Relaxed structures: LaNiO6I

Films of LaNiO6I with (11-20) faces were cut to different thicknesses. Each has the bulk's composition, and bare surfaces. Indices refer to the conventional cell of the ordered crystal (P312). The in-plane lattice was held at the bulk's, and all atoms relaxed.

The (11-20) surface of LaNiO6I (P312), 5.2 Å film, spin-polarized, relaxed in HSE06:
18
Lattice="5.1608 0 0 0 8.9972 0 0 0 17.6352" pbc="T T F"
O 4.15 6.278 6.71
O 3.752 2.704 6.965
I 2.871 7.49 7.259
O 4.054 0.111 7.374
Ni 2.843 1.435 7.834
La 5.113 4.552 7.998
O 1.62 6.192 7.975
O 1.759 0.02 8.183
O 1.619 2.709 8.546
O 3.542 7.207 9.089
O 3.401 4.518 9.452
La 0.047 0.054 9.637
O 3.541 1.693 9.661
Ni 2.318 5.934 9.801
O 1.107 4.61 10.261
I 2.29 2.991 10.376
O 1.408 7.203 10.67
O 1.011 1.78 10.925

The (11-20) surface of LaNiO6I (P312), 5.2 Å film, spin-polarized, relaxed in PBEsol:
18
Lattice="5.1499 0 0 0 8.965 0 0 0 17.6352" pbc="T T F"
O 4.338 6.322 6.572
I 2.991 7.465 7.154
O 3.763 2.766 7.266
O 4.13 0.166 7.407
O 1.753 6.04 7.805
Ni 2.877 1.447 7.946
La 5.039 4.513 7.97
O 1.779 0.03 8.063
O 1.544 2.629 8.638
O 3.606 7.112 8.997
O 3.371 4.512 9.572
La 0.111 0.03 9.665
Ni 2.273 5.929 9.69
O 3.397 1.558 9.831
O 1.02 4.648 10.228
O 1.387 7.248 10.369
I 2.158 2.983 10.481
O 0.812 1.839 11.063

The (11-20) surface of LaNiO6I (P312), 5.2 Å film, spin-polarized, relaxed in r2SCAN:
18
Lattice="5.1771 0 0 0 8.995 0 0 0 17.6352" pbc="T T F"
O 4.007 2.597 6.884
O 3.942 6.129 6.865
I 2.773 7.492 7.287
O 4.106 8.969 7.349
Ni 3.042 1.482 7.78
O 1.752 0.275 8.018
La 5.033 4.34 8.008
O 1.335 6.328 8.092
O 1.908 2.865 8.464
O 3.27 7.363 9.171
O 3.842 1.831 9.543
O 3.425 4.773 9.617
La 0.144 8.838 9.627
Ni 2.135 5.979 9.855
I 2.404 2.994 10.348
O 1.071 4.471 10.286
O 1.235 1.632 10.77
O 1.17 7.094 10.751

The (11-20) surface of LaNiO6I (P312), 7.8 Å film, spin-polarized, relaxed in HSE06:
27
Lattice="5.1608 0 0 0 8.9972 0 0 0 20.2232" pbc="T T F"
O 3.903 2.651 6.845
O 3.954 6.241 6.874
O 3.979 8.96 7.351
La 5.027 4.3 7.532
I 2.713 7.497 7.502
Ni 2.92 1.43 7.74
O 1.776 0.094 8.409
O 1.791 2.931 8.423
O 1.636 6.152 8.521
O 3.591 7.262 9.263
O 3.832 1.904 9.454
O 3.674 4.542 9.587
I 2.58 3.083 10.112
Ni 2.58 6.018 10.112
La 0 8.934 10.112
O 1.487 4.542 10.636
O 1.328 1.904 10.769
O 1.57 7.262 10.961
O 3.525 6.152 11.702
O 3.385 0.094 11.815
O 3.37 2.931 11.8
Ni 2.241 1.43 12.483
La 0.134 4.3 12.691
I 2.448 7.497 12.722
O 1.181 8.96 12.872
O 1.206 6.241 13.349
O 1.258 2.651 13.378

The (11-20) surface of LaNiO6I (P312), 7.8 Å film, spin-polarized, relaxed in PBEsol:
27
Lattice="5.1499 0 0 0 8.965 0 0 0 20.2232" pbc="T T F"
O 3.96 6.215 6.817
O 3.903 2.677 6.889
O 3.975 8.958 7.319
La 5.045 4.316 7.547
I 2.694 7.465 7.469
Ni 2.919 1.426 7.757
O 1.748 0.109 8.395
O 1.775 2.877 8.398
O 1.614 6.107 8.509
O 3.601 7.239 9.247
O 3.85 1.866 9.432
O 3.697 4.536 9.591
I 2.575 3.065 10.112
Ni 2.575 5.996 10.112
La 0 8.87 10.112
O 1.453 4.536 10.632
O 1.3 1.866 10.791
O 1.548 7.239 10.976
O 3.535 6.107 11.714
O 3.401 0.109 11.828
O 3.375 2.877 11.825
Ni 2.231 1.426 12.466
La 0.105 4.316 12.676
I 2.456 7.465 12.755
O 1.175 8.958 12.904
O 1.246 2.677 13.334
O 1.19 6.215 13.406

The (11-20) surface of LaNiO6I (P312), 7.8 Å film, spin-polarized, relaxed in r2SCAN:
27
Lattice="5.1771 0 0 0 8.995 0 0 0 20.2232" pbc="T T F"
O 3.958 6.237 6.84
O 3.926 2.662 6.85
O 3.997 8.966 7.334
La 5.063 4.311 7.529
I 2.711 7.494 7.478
Ni 2.937 1.433 7.742
O 1.777 0.106 8.407
O 1.797 2.915 8.412
O 1.626 6.145 8.514
O 3.612 7.255 9.25
O 3.854 1.895 9.445
O 3.698 4.542 9.59
I 2.589 3.079 10.112
Ni 2.589 6.016 10.112
La 0 8.912 10.112
O 1.479 4.542 10.633
O 1.323 1.895 10.778
O 1.566 7.255 10.973
O 3.551 6.145 11.71
O 3.4 0.106 11.816
O 3.38 2.915 11.811
Ni 2.24 1.433 12.481
La 0.114 4.311 12.694
I 2.466 7.494 12.745
O 1.18 8.966 12.89
O 1.251 2.662 13.373
O 1.219 6.237 13.383

The (11-20) surface of LaNiO6I (P312), 10.4 Å film, spin-polarized, relaxed in HSE06:
36
Lattice="5.1608 0 0 0 8.9972 0 0 0 22.8112" pbc="T T F"
O 4.222 6.274 6.75
O 3.903 2.778 7.001
O 4.142 0.065 7.3
I 2.98 7.484 7.428
La 5.134 4.353 7.72
Ni 2.996 1.458 7.797
O 1.934 0.041 8.34
O 1.802 6.125 8.456
O 1.718 2.722 8.63
O 3.82 7.254 9.126
O 3.853 1.854 9.57
O 3.658 4.446 9.622
La 0.149 0.017 9.775
Ni 2.632 6.035 10.066
I 2.596 3.044 10.26
O 1.408 4.371 10.745
O 1.63 7.483 10.928
O 1.608 1.675 11.097
O 3.553 6.173 11.715
O 3.53 2.984 11.883
O 3.753 8.869 12.066
I 2.564 7.543 12.551
Ni 2.529 1.537 12.745
La 5.012 4.516 13.037
O 1.308 6.352 13.241
O 1.503 8.944 13.189
O 1.341 2.755 13.685
O 3.442 7.221 14.181
O 3.358 1.627 14.355
O 3.227 4.54 14.471
Ni 2.165 5.956 15.014
La 0.027 8.852 15.091
I 2.181 2.985 15.383
O 1.019 4.563 15.512
O 1.258 7.277 15.811
O 0.938 1.775 16.061

The (11-20) surface of LaNiO6I (P312), 10.4 Å film, spin-polarized, relaxed in PBEsol:
36
Lattice="5.1499 0 0 0 8.965 0 0 0 22.8112" pbc="T T F"
O 4.346 6.251 6.641
O 4.019 2.812 7.116
O 4.272 0.105 7.315
I 3.087 7.442 7.37
Ni 3.108 1.455 7.848
La 0.048 4.426 7.839
O 2.049 0.019 8.346
O 1.898 6.093 8.399
O 1.75 2.656 8.59
O 3.989 7.141 9.08
O 3.894 1.852 9.629
La 0.212 0.023 9.687
O 3.662 4.456 9.682
Ni 2.686 6.02 10.06
I 2.553 3.034 10.28
O 1.309 4.364 10.687
O 1.718 7.463 10.833
O 1.563 1.626 11.11
O 3.587 6.109 11.701
O 3.432 2.98 11.978
O 3.84 8.846 12.124
I 2.597 7.516 12.531
Ni 2.463 1.537 12.751
La 4.938 4.505 13.124
O 1.488 8.939 13.129
O 1.256 6.335 13.182
O 1.161 2.659 13.731
O 3.4 7.138 14.221
O 3.252 1.611 14.412
O 3.101 4.501 14.465
Ni 2.042 5.937 14.963
La 5.102 8.909 14.972
I 2.063 2.96 15.442
O 0.878 4.588 15.496
O 1.131 7.295 15.695
O 0.804 1.768 16.171

The (11-20) surface of LaNiO6I (P312), 10.4 Å film, spin-polarized, relaxed in r2SCAN:
36
Lattice="5.1771 0 0 0 8.995 0 0 0 22.8112" pbc="T T F"
O 4.274 6.282 6.682
O 3.948 2.801 7.036
O 4.2 0.084 7.292
I 3.024 7.477 7.389
Ni 3.043 1.46 7.813
La 5.175 4.387 7.757
O 1.986 0.031 8.348
O 1.833 6.122 8.425
O 1.718 2.692 8.624
O 3.9 7.207 9.093
O 3.871 1.859 9.593
O 3.657 4.45 9.643
La 0.163 0.015 9.74
Ni 2.655 6.034 10.059
I 2.579 3.043 10.273
O 1.366 4.372 10.731
O 1.676 7.488 10.891
O 1.59 1.658 11.111
O 3.587 6.156 11.7
O 3.502 2.99 11.92
O 3.811 8.87 12.08
I 2.599 7.541 12.539
Ni 2.522 1.537 12.752
La 5.014 4.512 13.072
O 1.306 6.357 13.218
O 1.52 8.947 13.168
O 1.278 2.71 13.718
O 3.459 7.189 14.187
O 3.344 1.624 14.386
O 3.191 4.529 14.463
Ni 2.134 5.958 14.998
La 0.002 8.885 15.054
I 2.153 2.979 15.422
O 0.977 4.581 15.519
O 1.229 7.298 15.775
O 0.903 1.785 16.13
